Relaxed structures: Hf2Zr2AuCu

Biaxial strain was applied to Hf2Zr2AuCu in the (010) plane. Positive strain is tensile. Indices refer to the conventional cell of the ordered crystal (C2/m). The atoms and the rest of the lattice relaxed, so that the only stress is the imposed one.

Hf2Zr2AuCu (C2/m), -1.5% biaxial strain in the (010) plane, relaxed in PBEsol (VASP):
{"group": "C2/m", "cell": {"a": 11.505, "b": 3.258, "c": 6.325, "beta": 105.63}, "sites": [["Au", "2c", 0, 0, 0.5], ["Cu", "2a", 0, 0, 0], ["Hf", "4i", 0.159, 0.5, 0.3248], ["Zr", "4i", 0.1571, 0.5, 0.8345]]}

Hf2Zr2AuCu (C2/m), -3% biaxial strain in the (010) plane, relaxed in PBEsol (VASP):
{"group": "C2/m", "cell": {"a": 11.329, "b": 3.313, "c": 6.228, "beta": 105.63}, "sites": [["Au", "2c", 0, 0, 0.5], ["Cu", "2a", 0, 0, 0], ["Hf", "4i", 0.1588, 0.5, 0.3248], ["Zr", "4i", 0.1569, 0.5, 0.8344]]}

Hf2Zr2AuCu (C2/m), -4.5% biaxial strain in the (010) plane, relaxed in PBEsol (VASP):
{"group": "C2/m", "cell": {"a": 11.154, "b": 3.375, "c": 6.132, "beta": 105.63}, "sites": [["Au", "2c", 0, 0, 0.5], ["Cu", "2a", 0, 0, 0], ["Hf", "4i", 0.1585, 0.5, 0.3247], ["Zr", "4i", 0.1567, 0.5, 0.8343]]}

Hf2Zr2AuCu (C2/m), -4.5% biaxial strain in the (010) plane, other dimensions held, relaxed in PBEsol (VASP):
{"group": "C2/m", "cell": {"a": 11.154, "b": 3.208, "c": 6.132, "beta": 105.63}, "sites": [["Au", "2c", 0, 0, 0.5], ["Cu", "2a", 0, 0, 0], ["Hf", "4i", 0.1593, 0.5, 0.3236], ["Zr", "4i", 0.1565, 0.5, 0.8356]]}
